Relaxed structures: InGa2P3

In InGa2P3, one P atom in 12 (next to 3 Ga and 1 In) was replaced by Si, S or Ge. All runs used one cell of 24 atoms, in which the atoms and the lattice relaxed.

InGa2P3 (P2), relaxed in r2SCAN:
{"group": "P2", "cell": {"a": 5.6, "b": 5.619, "c": 8.839, "beta": 108.46}, "sites": [["Ga", "1a", 0, 0, 0], ["Ga", "1c", 0.5, 0.5, 0], ["Ga", "2e", 0.3365, 0, 0.673], ["In", "2e", 0.1662, 0.5, 0.3324], ["P", "1b", 0, 0.7771, 0.5], ["P", "1d", 0.5, 0.2229, 0.5], ["P", "2e", 0.1818, 0.2426, 0.842], ["P", "2e", 0.3398, 0.7574, 0.158]]}

InGa2P3 (P2), relaxed in PBEsol:
{"group": "P2", "cell": {"a": 5.583, "b": 5.6, "c": 8.807, "beta": 108.47}, "sites": [["Ga", "1a", 0, 0, 0], ["Ga", "1c", 0.5, 0.5, 0], ["Ga", "2e", 0.3366, 0, 0.6732], ["In", "2e", 0.1663, 0.5, 0.3326], ["P", "1b", 0, 0.7771, 0.5], ["P", "1d", 0.5, 0.223, 0.5], ["P", "2e", 0.1816, 0.2427, 0.842], ["P", "2e", 0.3396, 0.7573, 0.158]]}

InGa2P3 (P2), relaxed in r2SCAN+D3(BJ)-ATM:
{"group": "P2", "cell": {"a": 5.58, "b": 5.6, "c": 8.807, "beta": 108.46}, "sites": [["Ga", "1a", 0, 0, 0], ["Ga", "1c", 0.5, 0.5, 0], ["Ga", "2e", 0.3366, 0, 0.6732], ["In", "2e", 0.1662, 0.5, 0.3325], ["P", "1b", 0, 0.7774, 0.5], ["P", "1d", 0.5, 0.2226, 0.5], ["P", "2e", 0.1818, 0.2426, 0.8421], ["P", "2e", 0.3397, 0.7574, 0.1579]]}

Si substituting for P (next to 3 Ga and 1 In) in InGa2P3 (P2), 1 in 12, relaxed in r2SCAN:
24
Lattice="5.5999 0 5.6259 -5.5712 -0.0069 5.5973 2.7877 -8.4706 0.0123" pbc="T T T"
P 1.384 -4.222 1.256
Ga -0.001 -8.469 2.814
In 2.806 -5.632 2.807
In 0.001 -2.781 2.796
Ga 2.794 -0.016 2.824
P 1.344 -7.131 4.26
P -1.384 -4.221 4.333
P 1.476 -1.357 4.275
P 4.196 -4.229 4.386
Ga 0.001 -5.653 5.622
Ga 5.598 -5.711 5.627
Ga -2.781 -2.773 5.596
Ga 2.808 -2.773 5.643
Ga 0.013 -0.007 5.618
Ga 5.594 -0.004 5.625
P 1.436 -4.251 6.868
Si -1.311 -7.163 6.959
P 4.261 -7.137 6.991
P -1.43 -1.364 6.978
P 4.132 -1.33 6.974
In 2.807 -5.674 8.442
In 0.031 -2.846 8.412
P 1.352 -7.156 9.87
P 1.471 -1.355 9.851

Si substituting for P (next to 3 Ga and 1 In) in InGa2P3 (P2), 1 in 12, relaxed in PBEsol:
24
Lattice="5.5815 -0.0002 5.6066 -5.5503 -0.0072 5.5755 2.7777 -8.4431 0.0133" pbc="T T T"
P 1.379 -4.209 1.252
Ga -0.001 -8.44 2.806
In 2.797 -5.612 2.798
In 0.001 -2.772 2.785
Ga 2.785 -0.018 2.816
P 1.341 -7.106 4.245
P -1.378 -4.207 4.316
P 1.47 -1.353 4.26
P 4.182 -4.216 4.37
Ga 5.58 -5.693 5.608
Ga 0.003 -5.635 5.6
Ga -2.771 -2.762 5.576
Ga 2.8 -2.762 5.625
Ga 0.012 -0.007 5.597
Ga 5.575 -0.004 5.604
P 1.435 -4.241 6.843
Si -1.305 -7.14 6.934
P 4.246 -7.114 6.967
P -1.422 -1.361 6.955
P 4.12 -1.324 6.95
In 2.799 -5.655 8.413
In 0.034 -2.841 8.379
P 1.35 -7.135 9.834
P 1.466 -1.352 9.814

Si substituting for P (next to 3 Ga and 1 In) in InGa2P3 (P2), 1 in 12, relaxed in r2SCAN+D3(BJ)-ATM:
24
Lattice="5.5792 0.0001 5.6061 -5.5499 -0.0072 5.5769 2.7768 -8.4411 0.0126" pbc="T T T"
P 1.379 -4.208 1.25
Ga -0.002 -8.439 2.805
In 2.796 -5.612 2.797
In 0.001 -2.772 2.786
Ga 2.783 -0.017 2.815
P 1.339 -7.107 4.245
P -1.379 -4.206 4.318
P 1.47 -1.352 4.261
P 4.18 -4.215 4.372
Ga 5.577 -5.692 5.608
Ga 0.001 -5.635 5.602
Ga -2.771 -2.762 5.576
Ga 2.798 -2.762 5.623
Ga 0.012 -0.007 5.598
Ga 5.573 -0.004 5.605
P 1.431 -4.237 6.842
Si -1.306 -7.139 6.934
P 4.116 -1.324 6.95
P 4.245 -7.113 6.966
P -1.424 -1.359 6.953
In 2.797 -5.653 8.413
In 0.031 -2.838 8.381
P 1.347 -7.133 9.835
P 1.466 -1.35 9.815

S substituting for P (next to 3 Ga and 1 In) in InGa2P3 (P2), 1 in 12, relaxed in r2SCAN:
24
Lattice="5.689 0.0022 5.7014 -5.5932 -0.0121 5.6058 2.8098 -8.3486 0.0314" pbc="T T T"
P 1.425 -4.202 1.266
In 0.03 -2.772 2.82
Ga 5.697 -8.346 2.94
In 2.809 -5.537 2.895
P 1.38 -7.074 4.299
P 1.507 -1.332 4.295
P -1.38 -4.187 4.38
P 4.281 -4.186 4.43
Ga 0.087 -5.576 5.609
Ga -2.778 -2.731 5.639
Ga 5.622 -0.001 5.647
Ga 5.671 -5.625 5.715
Ga 2.86 -2.739 5.674
Ga 0.057 -0.005 5.667
P 1.457 -4.187 6.94
S -1.28 -7.053 7.021
P -1.429 -1.323 7.016
P 4.34 -7.047 7.073
P 4.224 -1.342 7.054
In 2.887 -5.569 8.504
In 0.063 -2.748 8.49
Ga 2.885 -0.008 8.495
P 1.417 -7.028 9.946
P 1.557 -1.326 9.963

S substituting for P (next to 3 Ga and 1 In) in InGa2P3 (P2), 1 in 12, relaxed in PBEsol:
24
Lattice="5.644 -0.0056 5.6492 -5.6004 -0.0072 5.6058 2.8097 -8.3313 0.0204" pbc="T T T"
P 1.422 -4.186 1.254
In 0.02 -2.783 2.811
In 2.786 -5.533 2.874
Ga 2.858 -0.024 2.876
P 1.364 -7.053 4.279
P 1.473 -1.327 4.269
P -1.389 -4.174 4.37
P 4.251 -4.174 4.39
Ga 0.077 -5.567 5.587
Ga -2.79 -2.726 5.619
Ga 2.832 -2.73 5.629
Ga 5.576 -0.043 5.597
Ga 2.837 -8.335 5.659
Ga 5.633 -5.617 5.663
P 1.436 -4.164 6.906
S -1.311 -7.033 6.994
P 4.3 -7.028 7.023
P -1.452 -1.316 6.986
P 4.179 -1.34 7.019
In 0.025 -2.752 8.448
Ga 2.837 -0.009 8.446
In 2.845 -5.561 8.453
P 1.378 -7.007 9.898
P 1.51 -1.325 9.906

S substituting for P (next to 3 Ga and 1 In) in InGa2P3 (P2), 1 in 12, relaxed in r2SCAN+D3(BJ)-ATM:
24
Lattice="5.6719 0.004 5.6851 -5.5712 -0.0113 5.5845 2.7993 -8.3102 0.0307" pbc="T T T"
P 1.421 -4.184 1.261
In 0.032 -2.758 2.81
Ga 5.679 -8.304 2.932
In 2.802 -5.51 2.885
P 1.376 -7.043 4.283
P 1.505 -1.324 4.281
P -1.373 -4.167 4.365
P 4.268 -4.167 4.417
Ga 0.087 -5.554 5.59
Ga -2.766 -2.716 5.619
Ga 0.059 -0.004 5.649
Ga 5.604 0.003 5.63
Ga 5.654 -5.599 5.699
Ga 2.852 -2.725 5.655
P 1.452 -4.167 6.915
S -1.275 -7.023 6.994
P -1.422 -1.315 6.992
P 4.212 -1.334 7.031
P 4.327 -7.015 7.051
In 2.881 -5.538 8.476
In 0.066 -2.732 8.462
Ga 2.88 -0.006 8.468
P 1.416 -6.993 9.911
P 1.556 -1.317 9.931

Ge substituting for P (next to 3 Ga and 1 In) in InGa2P3 (P2), 1 in 12, relaxed in r2SCAN:
24
Lattice="5.6065 0.0019 5.6338 -5.5605 -0.0106 5.5881 2.7824 -8.507 0.0179" pbc="T T T"
P 1.381 -4.237 1.254
In 2.793 -5.628 2.829
In 0.003 -2.785 2.792
Ga 2.812 -0.037 2.849
P 1.346 -7.17 4.264
P -1.381 -4.234 4.321
P 1.48 -1.371 4.284
P 4.203 -4.242 4.398
Ga 5.601 -5.735 5.639
Ga 0.018 -5.648 5.607
Ga -2.774 -2.784 5.59
Ga 0.024 -0.009 5.623
Ga 5.582 -0.024 5.615
Ga 2.815 -2.785 5.655
P 1.451 -4.272 6.871
Ge -1.303 -7.208 6.953
P 4.267 -7.169 6.998
P -1.416 -1.378 6.976
P 4.134 -1.335 6.98
Ga 5.602 -8.503 8.448
In 2.818 -5.701 8.447
In 0.046 -2.865 8.408
P 1.484 -1.367 9.844
P 1.362 -7.187 9.871

Ge substituting for P (next to 3 Ga and 1 In) in InGa2P3 (P2), 1 in 12, relaxed in PBEsol:
24
Lattice="5.5887 0.0012 5.6146 -5.5511 -0.0094 5.577 2.7771 -8.4645 0.0156" pbc="T T T"
P 1.376 -4.216 1.251
Ga -0.005 -8.46 2.809
In 2.784 -5.606 2.818
In 0.001 -2.772 2.783
Ga 2.805 -0.038 2.84
P 1.34 -7.128 4.251
P -1.38 -4.212 4.31
P 1.471 -1.364 4.272
P 4.188 -4.221 4.382
Ga 5.583 -5.706 5.619
Ga 0.018 -5.628 5.588
Ga -2.771 -2.769 5.578
Ga 2.805 -2.77 5.639
Ga 0.017 -0.007 5.606
Ga 5.566 -0.023 5.594
Ge -1.303 -7.165 6.938
P 1.445 -4.254 6.852
P 4.251 -7.133 6.976
P -1.416 -1.371 6.959
P 4.121 -1.325 6.959
In 2.807 -5.671 8.423
In 0.041 -2.855 8.383
P 1.355 -7.15 9.843
P 1.472 -1.361 9.816

Ge substituting for P (next to 3 Ga and 1 In) in InGa2P3 (P2), 1 in 12, relaxed in r2SCAN+D3(BJ)-ATM:
24
Lattice="5.5848 0.003 5.6135 -5.5375 -0.0113 5.5664 2.7699 -8.4796 0.0179" pbc="T T T"
P 1.374 -4.224 1.247
In 2.781 -5.609 2.819
In 0.004 -2.776 2.781
Ga 2.801 -0.037 2.84
P 1.339 -7.147 4.249
P -1.376 -4.22 4.305
P 1.474 -1.366 4.269
P 4.186 -4.228 4.383
Ga 5.578 -5.717 5.618
Ga 0.018 -5.631 5.586
Ga -2.762 -2.774 5.569
Ga 2.804 -2.774 5.635
Ga 0.025 -0.008 5.602
Ga 5.561 -0.023 5.594
P 1.446 -4.259 6.844
Ge -1.298 -7.186 6.926
P -1.41 -1.373 6.949
P 4.249 -7.146 6.972
P 4.119 -1.329 6.954
Ga 5.58 -8.475 8.417
In 2.807 -5.681 8.416
In 0.046 -2.856 8.376
P 1.357 -7.164 9.834
P 1.479 -1.362 9.807
